Relaxed structures: NaIrPb2O6

In NaIrPb2O6, one Pb atom in 6 (site 1 of 2) was replaced by V or In. All runs used one cell of 30 atoms, in which the atoms and the lattice relaxed.

NaIrPb2O6 (R3), relaxed in r2SCAN:
{"group": "R3", "cell": {"a": 5.671, "c": 14.636}, "sites": [["Ir", "3a", 0, 0, 0.4836], ["Na", "3a", 0, 0, 0.9985], ["O", "9b", 0.0197, 0.4055, 0.2211], ["O", "9b", 0.0745, 0.6882, 0.0686], ["Pb", "3a", 0, 0, 0.2666], ["Pb", "3a", 0, 0, 0.7818]]}

NaIrPb2O6 (R3), relaxed in PBEsol:
{"group": "R3", "cell": {"a": 5.686, "c": 14.612}, "sites": [["Ir", "3a", 0, 0, 0.4834], ["Na", "3a", 0, 0, 0.999], ["O", "9b", 0.0226, 0.4089, 0.2209], ["O", "9b", 0.0782, 0.6911, 0.0688], ["Pb", "3a", 0, 0, 0.2664], ["Pb", "3a", 0, 0, 0.7814]]}

NaIrPb2O6 (R3), relaxed in r2SCAN+SOC:
{"group": "R3", "cell": {"a": 5.655, "c": 14.734}, "sites": [["Ir", "3a", 0, 0, 0.5166], ["Na", "3a", 0, 0, 0.0011], ["O", "9b", 0.0161, 0.7367, 0.5982], ["O", "9b", 0.0693, 0.3517, 0.1128], ["Pb", "3a", 0, 0, 0.2168], ["Pb", "3a", 0, 0, 0.7328]]}

V substituting for Pb (site 1 of 2) in NaIrPb2O6 (R3), 1 in 6, relaxed in r2SCAN:
30
Lattice="-2.7466 4.7573 0 2.7466 4.7573 0 0 0 -15.3425" pbc="T T T"
O 0.693 1.817 -14.309
O -1.519 3.248 -14.309
O 0.826 4.449 -14.309
Pb 0 6.343 -13.53
Ir 0 3.172 -13.086
O -1.026 1.899 -12.012
O 1.615 2.919 -12.012
O -0.589 4.697 -12.012
Pb 0 0 -11.185
Na 0 6.343 -10.336
O 1.227 4.869 -9.188
O -1.89 6.018 -9.188
O 0.663 8.142 -9.188
Pb 0 3.172 -8.433
Ir 0 0 -7.972
O -0.587 1.539 -6.921
O 1.707 3.48 -6.921
O -1.12 4.496 -6.921
Pb 0 6.343 -6.13
Na 0 3.172 -5.03
O 1.118 4.935 -3.871
O -1.778 6.079 -3.871
O 0.661 8.015 -3.871
V 0 0 -3.16
Ir 0 6.343 -2.828
O -1.111 5.025 -1.815
O 1.697 6.04 -1.815
O -0.586 7.964 -1.815
Pb 0 3.172 -0.974
Na 0 0 -0.077

V substituting for Pb (site 1 of 2) in NaIrPb2O6 (R3), 1 in 6, relaxed in PBEsol:
30
Lattice="-2.7507 4.7643 0 2.7507 4.7643 0 0 0 -15.2956" pbc="T T T"
O 0.663 1.816 -14.251
O -1.51 3.283 -14.251
O 0.847 4.43 -14.251
Pb 0 6.352 -13.496
Ir 0 3.176 -13.041
O -1.023 1.922 -11.969
O 1.598 2.917 -11.969
O -0.575 4.689 -11.969
Pb 0 0 -11.142
Na 0 6.352 -10.297
O 1.243 4.912 -9.131
O -1.869 5.996 -9.131
O 0.626 8.149 -9.131
Pb 0 3.176 -8.414
Ir 0 0 -7.927
O -0.565 1.531 -6.877
O 1.707 3.509 -6.877
O -1.142 4.488 -6.877
Pb 0 6.352 -6.131
Na 0 3.176 -5.002
O 1.113 4.978 -3.885
O -1.747 6.075 -3.885
O 0.633 8.004 -3.885
V 0 0 -3.156
Ir 0 6.352 -2.857
O -1.12 5.046 -1.847
O 1.692 6.035 -1.847
O -0.571 7.976 -1.847
Pb 0 3.176 -0.973
Na 0 0 -0.08

V substituting for Pb (site 1 of 2) in NaIrPb2O6 (R3), 1 in 6, relaxed in r2SCAN+SOC:
30
Lattice="-2.7398 4.7454 0 2.7398 4.7454 0 0 0 -15.5595" pbc="T T T"
O 0.713 1.811 -14.495
O -1.528 3.222 -14.495
O 0.815 4.458 -14.495
Pb 0 6.327 -13.701
Ir 0 3.164 -13.272
O -1.026 1.893 -12.196
O 1.613 2.91 -12.196
O -0.587 4.687 -12.196
Pb 0 0 -11.357
Na 0 6.327 -10.483
O 1.211 4.823 -9.341
O -1.908 6.031 -9.341
O 0.697 8.128 -9.341
Pb 0 3.164 -8.541
Ir 0 0 -8.125
O -0.611 1.534 -7.064
O 1.717 3.449 -7.064
O -1.106 4.508 -7.064
Pb 0 6.327 -6.221
Na 0 3.164 -5.101
O 1.111 4.919 -3.891
O -1.775 6.069 -3.891
O 0.664 7.994 -3.891
V 0 0 -3.172
Ir 0 6.327 -2.844
O -1.119 5.027 -1.83
O 1.685 6.008 -1.83
O -0.567 7.946 -1.83
Pb 0 3.164 -0.977
Na 0 0 -0.062

In substituting for Pb (site 1 of 2) in NaIrPb2O6 (R3), 1 in 6, relaxed in r2SCAN:
30
Lattice="-2.798 4.8462 0 2.798 4.8462 0 0 0 -14.8551" pbc="T T T"
O 0.684 1.863 -13.851
O -1.526 3.322 -13.851
O 0.842 4.507 -13.851
Pb 0 6.462 -13.133
Ir 0 3.231 -12.641
O -1.039 1.951 -11.596
O 1.628 2.971 -11.596
O -0.589 4.771 -11.596
Pb 0 0 -10.862
Na 0 6.462 -9.935
O 1.269 4.927 -8.877
O -1.964 6.13 -8.877
O 0.695 8.328 -8.877
Pb 0 3.231 -8.136
Ir 0 0 -7.671
O -0.606 1.54 -6.627
O 1.768 3.552 -6.627
O -1.162 4.601 -6.627
Pb 0 6.462 -5.873
Na 0 3.231 -4.899
O 0.819 5.149 -3.951
O -1.546 6.408 -3.951
O 0.727 7.827 -3.951
In 0 0 -3.139
Ir 0 6.462 -2.747
O -1.042 5.158 -1.704
O 1.65 6.211 -1.704
O -0.608 8.016 -1.704
Pb 0 3.231 -0.973
Na 0 0 -0.047

In substituting for Pb (site 1 of 2) in NaIrPb2O6 (R3), 1 in 6, relaxed in PBEsol:
30
Lattice="-2.8067 4.8613 0 2.8067 4.8613 0 0 0 -14.8428" pbc="T T T"
O 0.656 1.87 -13.829
O -1.516 3.358 -13.829
O 0.859 4.495 -13.829
Pb 0 6.482 -13.129
Ir 0 3.241 -12.63
O -1.035 1.977 -11.586
O 1.612 2.976 -11.586
O -0.577 4.769 -11.586
Pb 0 0 -10.858
Na 0 6.482 -9.927
O 1.289 4.972 -8.866
O -1.952 6.121 -8.866
O 0.663 8.353 -8.866
Pb 0 3.241 -8.147
Ir 0 0 -7.67
O -0.58 1.529 -6.629
O 1.773 3.595 -6.629
O -1.193 4.599 -6.629
Pb 0 6.482 -5.893
Na 0 3.241 -4.884
O 0.815 5.168 -3.937
O -1.545 6.433 -3.937
O 0.731 7.844 -3.937
In 0 0 -3.138
Ir 0 6.482 -2.746
O -1.034 5.19 -1.707
O 1.636 6.232 -1.707
O -0.602 8.023 -1.707
Pb 0 3.241 -0.969
Na 0 0 -0.04

In substituting for Pb (site 1 of 2) in NaIrPb2O6 (R3), 1 in 6, relaxed in r2SCAN+SOC:
30
Lattice="-2.794 4.8393 0 2.794 4.8393 0 0 0 -14.9184" pbc="T T T"
O 0.707 1.866 -13.915
O -1.532 3.294 -13.915
O 0.825 4.519 -13.915
Pb 0 6.452 -13.174
Ir 0 3.226 -12.699
O -1.038 1.941 -11.653
O 1.632 2.97 -11.653
O -0.594 4.767 -11.653
Pb 0 0 -10.907
Na 0 6.452 -9.966
O 1.259 4.896 -8.906
O -1.977 6.14 -8.906
O 0.718 8.321 -8.906
Pb 0 3.226 -8.15
Ir 0 0 -7.698
O -0.615 1.54 -6.651
O 1.768 3.537 -6.651
O -1.153 4.603 -6.651
Pb 0 6.452 -5.893
Na 0 3.226 -4.915
O 0.824 5.145 -3.976
O -1.544 6.392 -3.976
O 0.72 7.82 -3.976
In 0 0 -3.152
Ir 0 6.452 -2.766
O -1.043 5.147 -1.722
O 1.652 6.202 -1.722
O -0.609 8.008 -1.722
Pb 0 3.226 -0.979
Na 0 0 -0.046
